Relaxed structures: ScAu2Si

Films of ScAu2Si with (001) faces were cut to different thicknesses. Each has the bulk's composition, and bare surfaces. Indices refer to the conventional cell of the ordered crystal (Cmcm). The in-plane lattice was held at the bulk's, and all atoms relaxed.

ScAu2Si (Cmcm), relaxed in PBEsol:
{"group": "Cmcm", "cell": {"a": 3.99, "b": 9.912, "c": 6.943}, "sites": [["Au", "8f", 0, 0.3652, 0.5476], ["Sc", "4c", 0, 0.0649, 0.75], ["Si", "4c", 0, 0.2198, 0.25]]}

The (001) surface of ScAu2Si (Cmcm), 3.5 Å film, relaxed in PBEsol:
4
Lattice="5.3426 0 0 -1.4899 3.7013 0 0 0 15.8108" pbc="T T F"
Au 3.424 1.378 6.494
Sc 0.445 0.179 7.905
Si 1.851 2.896 7.905
Au 3.424 1.378 9.317

The (001) surface of ScAu2Si (Cmcm), 3.5 Å film, relaxed in r2SCAN:
4
Lattice="5.3959 0.0099 0 -1.4979 3.7212 0 0 0 15.8108" pbc="T T F"
Au 3.458 1.392 6.472
Sc 0.43 0.173 7.905
Si 1.9 2.927 7.905
Au 3.458 1.392 9.338

The (001) surface of ScAu2Si (Cmcm), 6.9 Å film, relaxed in PBEsol:
8
Lattice="5.3426 0 0 -1.4899 3.7013 0 0 0 19.2821" pbc="T T F"
Si 0.381 2.304 6.865
Au 2.288 0.921 7.256
Sc 3.38 3.511 7.986
Au 0.58 2.384 9.394
Au 3.273 1.317 9.888
Sc 0.472 0.19 11.296
Au 1.565 2.78 12.026
Si 3.472 1.398 12.417

The (001) surface of ScAu2Si (Cmcm), 10.4 Å film, relaxed in PBEsol:
12
Lattice="5.3426 0 0 -1.4899 3.7013 0 0 0 22.7533" pbc="T T F"
Au 3.253 1.309 6.752
Si 1.422 2.723 7.219
Sc 0.448 0.18 7.975
Au 3.568 1.436 9.492
Au 0.84 2.488 9.734
Si 2.057 0.828 11.377
Sc 3.436 3.534 11.377
Au 0.84 2.488 13.02
Au 3.568 1.436 13.261
Sc 0.448 0.18 14.778
Si 1.422 2.723 15.535
Au 3.253 1.309 16.001

The (001) surface of ScAu2Si (Cmcm), 13.9 Å film, relaxed in PBEsol:
16
Lattice="5.3426 0 0 -1.4899 3.7013 0 0 0 26.2246" pbc="T T F"
Au 3.016 1.214 6.832
Si 1.162 2.618 7.237
Sc 0.193 0.077 7.978
Au 3.423 1.378 9.566
Au 0.686 2.427 9.72
Si 1.963 0.79 11.439
Sc 3.217 3.446 11.499
Au 0.459 2.335 12.659
Au 3.394 1.366 13.566
Sc 0.635 0.256 14.726
Si 1.89 2.911 14.786
Au 3.167 1.275 16.505
Au 0.429 2.323 16.659
Sc 3.66 3.624 18.247
Si 2.691 1.083 18.987
Au 0.837 2.487 19.393

The (001) surface of ScAu2Si (Cmcm), 13.9 Å film, relaxed in r2SCAN:
16
Lattice="5.3959 0.0099 0 -1.4979 3.7212 0 0 0 26.2246" pbc="T T F"
Au 3.001 1.208 6.808
Si 1.159 2.629 7.187
Sc 0.168 0.067 7.924
Au 3.462 1.394 9.569
Au 0.691 2.44 9.663
Si 1.974 0.795 11.431
Sc 3.244 3.468 11.507
Au 0.463 2.348 12.642
Au 3.435 1.383 13.583
Sc 0.654 0.263 14.718
Si 1.924 2.937 14.793
Au 3.207 1.291 16.562
Au 0.436 2.338 16.655
Sc 3.73 3.664 18.301
Si 2.739 1.103 19.037
Au 0.897 2.523 19.416
